Ba2GaTe4 (P21/m)

The starting structure is a calculated one from the Alexandria database (agm003448011).

Method
r2SCAN: meta-GGA DFT (VASP), gave the structure
PBEsol: plane-wave DFT (GPAW), relaxed for itself
PET-OMAD-S: machine-learned potential, relaxed for itself

Computing times, on virtual CPUs of a shared Intel Xeon server
Method | k-points | One run
r2SCAN (VASP) | 5×5×4 | not given
r2SCAN (GPAW) | 5×5×4 | 19 min on 8 CPUs
PBEsol (GPAW) | 5×5×4 | 3.1 min on 6 CPUs
PET-OMAD-S | n/a | under 1 s on 1 CPU
One run is the wall time to compute the 14-atom cell from scratch, at fixed geometry with those k-points, plus any analysis of its bands, orbitals and charges, which differs between methods.

The density of states is a broadened average over interpolated bands, and can be 20% or more from the value at the Fermi level itself.

Structure
The crystal is monoclinic, P21/m (No. 11), with a = 8.173 Å, b = 6.791 Å, c = 9.890 Å, β = 107.5°. Its sites are Ga 2e (0.245, 1/4, 0.189); Te 2e (0.099, 1/4, 0.918), 2e (0.080, 1/4, 0.377), 4f (0.497, 0.009, 0.739); Ba 2e (0.226, 3/4, 0.431), 2e (0.744, 1/4, 0.059).

Properties
Formation energy (eV/atom): r2SCAN gives −1.354, PBEsol gives −1.120, PET-OMAD-S gives −1.117
Volume per atom (Å³): r2SCAN gives 37.40, PBEsol gives 35.42, PET-OMAD-S gives 35.38
Bulk modulus (GPa): PET-OMAD-S gives 25
Density of states within 0.4 eV of E_F (states/eV per atom): r2SCAN gives 0.08, PBEsol gives 0.08

It has no band gap in r2SCAN, and the states at the Fermi level are mainly Te p.

Stability
At 0 K, PET-OMAD-S finds it unstable, with imaginary vibration in a supercell of 56 atoms (down to 69i cm⁻¹).